Relaxed structures: BaMnGa2Ge

Biaxial strain was applied to BaMnGa2Ge in the (100) plane. Positive strain is tensile. Indices refer to the conventional cell of the ordered crystal (P4/mmm). The atoms and the rest of the lattice relaxed, so that the only stress is the imposed one.

BaMnGa2Ge (P4/mmm), relaxed in PBEsol (our DFT code):
{"group": "P4/mmm", "cell": {"a": 4.696, "c": 4.595}, "sites": [["Ba", "1a", 0, 0, 0], ["Ga", "2e", 0, 0.5, 0.5], ["Ge", "1c", 0.5, 0.5, 0], ["Mn", "1d", 0.5, 0.5, 0.5]]}

BaMnGa2Ge (P4/mmm), relaxed in AM05 (VASP):
{"group": "P4/mmm", "cell": {"a": 4.697, "c": 4.593}, "sites": [["Ba", "1a", 0, 0, 0], ["Ga", "2e", 0, 0.5, 0.5], ["Ge", "1c", 0.5, 0.5, 0], ["Mn", "1d", 0.5, 0.5, 0.5]]}

BaMnGa2Ge (P4/mmm), relaxed in N12 (VASP):
{"group": "P4/mmm", "cell": {"a": 4.677, "c": 4.576}, "sites": [["Ba", "1a", 0, 0, 0], ["Ga", "2e", 0, 0.5, 0.5], ["Ge", "1c", 0.5, 0.5, 0], ["Mn", "1d", 0.5, 0.5, 0.5]]}

BaMnGa2Ge (P4/mmm), relaxed in HSE06 (our DFT code):
{"group": "P4/mmm", "cell": {"a": 4.714, "c": 4.6}, "sites": [["Ba", "1a", 0, 0, 0], ["Ga", "2e", 0, 0.5, 0.5], ["Ge", "1c", 0.5, 0.5, 0], ["Mn", "1d", 0.5, 0.5, 0.5]]}

BaMnGa2Ge (P4/mmm), relaxed in WC (SIESTA):
{"group": "P4/mmm", "cell": {"a": 4.72, "c": 4.63}, "sites": [["Ba", "1a", 0, 0, 0], ["Ga", "2e", 0, 0.5, 0.5], ["Ge", "1c", 0.5, 0.5, 0], ["Mn", "1d", 0.5, 0.5, 0.5]]}

BaMnGa2Ge (P4/mmm), -1.2% biaxial strain in the (100) plane, relaxed in r2SCAN (our DFT code):
{"group": "Pmmm", "cell": {"a": 4.582, "b": 4.68, "c": 4.749}, "sites": [["Ba", "1a", 0, 0, 0], ["Ga", "1d", 0.5, 0, 0.5], ["Ga", "1f", 0.5, 0.5, 0], ["Ge", "1g", 0, 0.5, 0.5], ["Mn", "1h", 0.5, 0.5, 0.5]]}

BaMnGa2Ge (P4/mmm), -1.2% biaxial strain in the (100) plane, relaxed in PBEsol (our DFT code):
{"group": "Pmmm", "cell": {"a": 4.539, "b": 4.64, "c": 4.707}, "sites": [["Ba", "1a", 0, 0, 0], ["Ga", "1d", 0.5, 0, 0.5], ["Ga", "1f", 0.5, 0.5, 0], ["Ge", "1g", 0, 0.5, 0.5], ["Mn", "1h", 0.5, 0.5, 0.5]]}

BaMnGa2Ge (P4/mmm), -1.2% biaxial strain in the (100) plane, relaxed in AM05 (VASP):
{"group": "Pmmm", "cell": {"a": 4.538, "b": 4.64, "c": 4.707}, "sites": [["Ba", "1a", 0, 0, 0], ["Ga", "1d", 0.5, 0, 0.5], ["Ga", "1f", 0.5, 0.5, 0], ["Ge", "1g", 0, 0.5, 0.5], ["Mn", "1h", 0.5, 0.5, 0.5]]}

BaMnGa2Ge (P4/mmm), -1.2% biaxial strain in the (100) plane, relaxed in N12 (VASP):
{"group": "Pmmm", "cell": {"a": 4.521, "b": 4.621, "c": 4.685}, "sites": [["Ba", "1a", 0, 0, 0], ["Ga", "1d", 0.5, 0, 0.5], ["Ga", "1f", 0.5, 0.5, 0], ["Ge", "1g", 0, 0.5, 0.5], ["Mn", "1h", 0.5, 0.5, 0.5]]}

BaMnGa2Ge (P4/mmm), -1.2% biaxial strain in the (100) plane, relaxed in HSE06 (our DFT code):
{"group": "Pmmm", "cell": {"a": 4.545, "b": 4.657, "c": 4.724}, "sites": [["Ba", "1a", 0, 0, 0], ["Ga", "1d", 0.5, 0, 0.5], ["Ga", "1f", 0.5, 0.5, 0], ["Ge", "1g", 0, 0.5, 0.5], ["Mn", "1h", 0.5, 0.5, 0.5]]}

BaMnGa2Ge (P4/mmm), -1.2% biaxial strain in the (100) plane, relaxed in WC (SIESTA):
{"group": "Pmmm", "cell": {"a": 4.575, "b": 4.663, "c": 4.73}, "sites": [["Ba", "1a", 0, 0, 0], ["Ga", "1d", 0.5, 0, 0.5], ["Ga", "1f", 0.5, 0.5, 0], ["Ge", "1g", 0, 0.5, 0.5], ["Mn", "1h", 0.5, 0.5, 0.5]]}

BaMnGa2Ge (P4/mmm), +1.2% biaxial strain in the (100) plane, relaxed in r2SCAN (our DFT code):
{"group": "Pmmm", "cell": {"a": 4.693, "b": 4.726, "c": 4.794}, "sites": [["Ba", "1a", 0, 0, 0], ["Ga", "1d", 0.5, 0, 0.5], ["Ga", "1f", 0.5, 0.5, 0], ["Ge", "1g", 0, 0.5, 0.5], ["Mn", "1h", 0.5, 0.5, 0.5]]}

BaMnGa2Ge (P4/mmm), +1.2% biaxial strain in the (100) plane, relaxed in PBEsol (our DFT code):
{"group": "Pmmm", "cell": {"a": 4.65, "b": 4.686, "c": 4.752}, "sites": [["Ba", "1a", 0, 0, 0], ["Ga", "1d", 0.5, 0, 0.5], ["Ga", "1f", 0.5, 0.5, 0], ["Ge", "1g", 0, 0.5, 0.5], ["Mn", "1h", 0.5, 0.5, 0.5]]}

BaMnGa2Ge (P4/mmm), +1.2% biaxial strain in the (100) plane, relaxed in AM05 (VASP):
{"group": "Pmmm", "cell": {"a": 4.648, "b": 4.687, "c": 4.753}, "sites": [["Ba", "1a", 0, 0, 0], ["Ga", "1d", 0.5, 0, 0.5], ["Ga", "1f", 0.5, 0.5, 0], ["Ge", "1g", 0, 0.5, 0.5], ["Mn", "1h", 0.5, 0.5, 0.5]]}

BaMnGa2Ge (P4/mmm), +1.2% biaxial strain in the (100) plane, relaxed in N12 (VASP):
{"group": "Pmmm", "cell": {"a": 4.63, "b": 4.671, "c": 4.733}, "sites": [["Ba", "1a", 0, 0, 0], ["Ga", "1d", 0.5, 0, 0.5], ["Ga", "1f", 0.5, 0.5, 0], ["Ge", "1g", 0, 0.5, 0.5], ["Mn", "1h", 0.5, 0.5, 0.5]]}

BaMnGa2Ge (P4/mmm), +1.2% biaxial strain in the (100) plane, relaxed in HSE06 (our DFT code):
{"group": "Pmmm", "cell": {"a": 4.655, "b": 4.704, "c": 4.77}, "sites": [["Ba", "1a", 0, 0, 0], ["Ga", "1d", 0.5, 0, 0.5], ["Ga", "1f", 0.5, 0.5, 0], ["Ge", "1g", 0, 0.5, 0.5], ["Mn", "1h", 0.5, 0.5, 0.5]]}

BaMnGa2Ge (P4/mmm), +1.2% biaxial strain in the (100) plane, relaxed in WC (SIESTA):
{"group": "Pmmm", "cell": {"a": 4.686, "b": 4.711, "c": 4.776}, "sites": [["Ba", "1a", 0, 0, 0], ["Ga", "1d", 0.5, 0, 0.5], ["Ga", "1f", 0.5, 0.5, 0], ["Ge", "1g", 0, 0.5, 0.5], ["Mn", "1h", 0.5, 0.5, 0.5]]}

BaMnGa2Ge (P4/mmm), +2.4% biaxial strain in the (100) plane, relaxed in r2SCAN (our DFT code):
{"group": "Pmmm", "cell": {"a": 4.716, "b": 4.749, "c": 4.851}, "sites": [["Ba", "1a", 0, 0, 0], ["Ga", "1f", 0.5, 0.5, 0], ["Ga", "1g", 0, 0.5, 0.5], ["Ge", "1d", 0.5, 0, 0.5], ["Mn", "1h", 0.5, 0.5, 0.5]]}

BaMnGa2Ge (P4/mmm), +2.4% biaxial strain in the (100) plane, relaxed in PBEsol (our DFT code):
{"group": "Pmmm", "cell": {"a": 4.677, "b": 4.705, "c": 4.809}, "sites": [["Ba", "1a", 0, 0, 0], ["Ga", "1f", 0.5, 0.5, 0], ["Ga", "1g", 0, 0.5, 0.5], ["Ge", "1d", 0.5, 0, 0.5], ["Mn", "1h", 0.5, 0.5, 0.5]]}

BaMnGa2Ge (P4/mmm), +2.4% biaxial strain in the (100) plane, relaxed in AM05 (VASP):
{"group": "Pmmm", "cell": {"a": 4.679, "b": 4.704, "c": 4.809}, "sites": [["Ba", "1a", 0, 0, 0], ["Ga", "1f", 0.5, 0.5, 0], ["Ga", "1g", 0, 0.5, 0.5], ["Ge", "1d", 0.5, 0, 0.5], ["Mn", "1h", 0.5, 0.5, 0.5]]}

BaMnGa2Ge (P4/mmm), +2.4% biaxial strain in the (100) plane, relaxed in N12 (VASP):
{"group": "Pmmm", "cell": {"a": 4.664, "b": 4.685, "c": 4.789}, "sites": [["Ba", "1a", 0, 0, 0], ["Ga", "1f", 0.5, 0.5, 0], ["Ga", "1g", 0, 0.5, 0.5], ["Ge", "1d", 0.5, 0, 0.5], ["Mn", "1h", 0.5, 0.5, 0.5]]}

BaMnGa2Ge (P4/mmm), +2.4% biaxial strain in the (100) plane, relaxed in HSE06 (our DFT code):
{"group": "Pmmm", "cell": {"a": 4.695, "b": 4.71, "c": 4.827}, "sites": [["Ba", "1a", 0, 0, 0], ["Ga", "1f", 0.5, 0.5, 0], ["Ga", "1g", 0, 0.5, 0.5], ["Ge", "1d", 0.5, 0, 0.5], ["Mn", "1h", 0.5, 0.5, 0.5]]}

BaMnGa2Ge (P4/mmm), +2.4% biaxial strain in the (100) plane, relaxed in WC (SIESTA):
{"group": "Pmmm", "cell": {"a": 4.702, "b": 4.741, "c": 4.833}, "sites": [["Ba", "1a", 0, 0, 0], ["Ga", "1f", 0.5, 0.5, 0], ["Ga", "1g", 0, 0.5, 0.5], ["Ge", "1d", 0.5, 0, 0.5], ["Mn", "1h", 0.5, 0.5, 0.5]]}

BaMnGa2Ge (P4/mmm), +2.4% biaxial strain in the (100) plane, other dimensions held, relaxed in r2SCAN (our DFT code):
{"group": "Pmmm", "cell": {"a": 4.737, "b": 4.749, "c": 4.851}, "sites": [["Ba", "1a", 0, 0, 0], ["Ga", "1f", 0.5, 0.5, 0], ["Ga", "1g", 0, 0.5, 0.5], ["Ge", "1d", 0.5, 0, 0.5], ["Mn", "1h", 0.5, 0.5, 0.5]]}

BaMnGa2Ge (P4/mmm), +2.4% biaxial strain in the (100) plane, other dimensions held, relaxed in PBEsol (our DFT code):
{"group": "Pmmm", "cell": {"a": 4.696, "b": 4.705, "c": 4.809}, "sites": [["Ba", "1a", 0, 0, 0], ["Ga", "1f", 0.5, 0.5, 0], ["Ga", "1g", 0, 0.5, 0.5], ["Ge", "1d", 0.5, 0, 0.5], ["Mn", "1h", 0.5, 0.5, 0.5]]}

BaMnGa2Ge (P4/mmm), +2.4% biaxial strain in the (100) plane, other dimensions held, relaxed in AM05 (VASP):
{"group": "Pmmm", "cell": {"a": 4.697, "b": 4.704, "c": 4.809}, "sites": [["Ba", "1a", 0, 0, 0], ["Ga", "1f", 0.5, 0.5, 0], ["Ga", "1g", 0, 0.5, 0.5], ["Ge", "1d", 0.5, 0, 0.5], ["Mn", "1h", 0.5, 0.5, 0.5]]}

BaMnGa2Ge (P4/mmm), +2.4% biaxial strain in the (100) plane, other dimensions held, relaxed in N12 (VASP):
{"group": "Pmmm", "cell": {"a": 4.677, "b": 4.685, "c": 4.789}, "sites": [["Ba", "1a", 0, 0, 0], ["Ga", "1f", 0.5, 0.5, 0], ["Ga", "1g", 0, 0.5, 0.5], ["Ge", "1d", 0.5, 0, 0.5], ["Mn", "1h", 0.5, 0.5, 0.5]]}

BaMnGa2Ge (P4/mmm), +2.4% biaxial strain in the (100) plane, other dimensions held, relaxed in HSE06 (our DFT code):
{"group": "Pmmm", "cell": {"a": 4.71, "b": 4.714, "c": 4.827}, "sites": [["Ba", "1a", 0, 0, 0], ["Ga", "1d", 0.5, 0, 0.5], ["Ga", "1f", 0.5, 0.5, 0], ["Ge", "1g", 0, 0.5, 0.5], ["Mn", "1h", 0.5, 0.5, 0.5]]}

BaMnGa2Ge (P4/mmm), +2.4% biaxial strain in the (100) plane, other dimensions held, relaxed in WC (SIESTA):
{"group": "Pmmm", "cell": {"a": 4.72, "b": 4.741, "c": 4.833}, "sites": [["Ba", "1a", 0, 0, 0], ["Ga", "1f", 0.5, 0.5, 0], ["Ga", "1g", 0, 0.5, 0.5], ["Ge", "1d", 0.5, 0, 0.5], ["Mn", "1h", 0.5, 0.5, 0.5]]}
